Relaxed structures: WSi2

In strained WSi2, one W atom in 9 was replaced by Mo or Ta. All runs used one cell of 27 atoms, in which the atoms and the lattice normal to the strained plane relaxed.

Mo substituting for W in WSi2 (I4/mmm), under -3.6% of biaxial strain in the (001) plane, 1 in 9, relaxed in PBEsol (GPAW):
{"group": "I4/mmm", "cell": {"a": 9.266, "c": 7.954}, "sites": [["Mo", "2a", 0, 0, 0], ["Si", "4e", 0, 0, 0.3336], ["Si", "16m", 0.1664, 0.1664, 0.1663], ["Si", "16n", 0, 0.3332, 0.3334], ["W", "8h", 0.1666, 0.1666, 0.5], ["W", "8i", 0, 0.3332, 0]]}

Ta substituting for W in WSi2 (I4/mmm), under -3.6% of biaxial strain in the (001) plane, 1 in 9, relaxed in PBEsol (GPAW):
{"group": "I4/mmm", "cell": {"a": 9.266, "c": 7.997}, "sites": [["Si", "4e", 0, 0, 0.3329], ["Si", "16m", 0.1673, 0.1673, 0.1675], ["Si", "16n", 0, 0.3332, 0.3334], ["Ta", "2a", 0, 0, 0], ["W", "8h", 0.167, 0.167, 0.5], ["W", "8i", 0, 0.3342, 0]]}
